Crystal record: BeZnTeSe (Cc)

BeZnTeSe was derived from BeZnTe2 (I-42d) by replacing 50% of the Te by Se in an ordered pattern.

We optimised the atoms and lattice with plane-wave HSE06 in our DFT code, keeping the symmetry. We then ran SCAN (GPAW) on the result. For comparison we relaxed it with r2SCAN (our DFT code) and the machine-learned potential PET-MAD-S 1.6.

Computing times, on virtual CPUs of a shared AMD EPYC server
Method | k-points | One run
HSE06 (our DFT code) | 4×4×4 | 89 s on 2 CPUs
r2SCAN (our DFT code) | 6×6×6 | 2 min on 1 CPU
SCAN (GPAW) | 6×6×6 | not given
DSH (VASP) | 4×4×4 | not given
PET-MAD-S 1.6 | n/a | under 1 s on 1 CPU
One run is the wall time to compute the 8-atom cell from scratch, at fixed geometry with those k-points, plus any analysis of its bands, orbitals and charges, which differs between methods. One run of DSH (VASP) leaves out the run for its permittivity. Semilocal runs correct the energies, forces and stresses of HSE06 (our DFT code) for a coarse k-mesh, and a single run's time leaves them out.

Spin-orbit coupling is left out of the properties listed below, though the crystal holds Te.

Property | Method and value
Band gap (eV) | HSE06 gives 3.00, r2SCAN gives 2.62, SCAN gives 2.49
Formation energy (eV/atom) | HSE06 gives −0.701, r2SCAN gives −0.675, PET-MAD-S 1.6 gives −0.700
Volume per atom (Å³) | HSE06 gives 22.52, r2SCAN gives 22.48, PET-MAD-S 1.6 gives 22.46
Bulk modulus (GPa) | PET-MAD-S 1.6 gives 58
Harmonic-mean hole mass (m_e) | r2SCAN gives 0.30
Shear modulus (GPa) | PET-MAD-S 1.6 gives 36
Debye temperature from elasticity (K) | PET-MAD-S 1.6 gives 308

In HSE06 the gap is direct.

At 0 K, HSE06 finds no imaginary vibration at the zone centre. Its HSE06 energy of mixing from BeZnTe2 and BeZnSe2 in the I-42d structure is +19 meV/atom.

data_BeZnTeSe
_symmetry_space_group_name_H-M 'Cc'
_symmetry_Int_Tables_number 9
_cell_length_a 8.03
_cell_length_b 8.03
_cell_length_c 6.836
_cell_angle_alpha 90
_cell_angle_beta 125.16
_cell_angle_gamma 90
loop_
_atom_site_label
_atom_site_fract_x
_atom_site_fract_y
_atom_site_fract_z
Be1 0.387 0.1108 0.9998
Zn1 0.3616 0.6358 0.0002
Se1 0.485 0.1085 0.7498
Te1 0.0164 0.1401 0.7502

Be has 2 Se at 2.26 and 2 Te at 2.44 Å; Zn has 2 Se at 2.48 and 2 Te at 2.63 Å.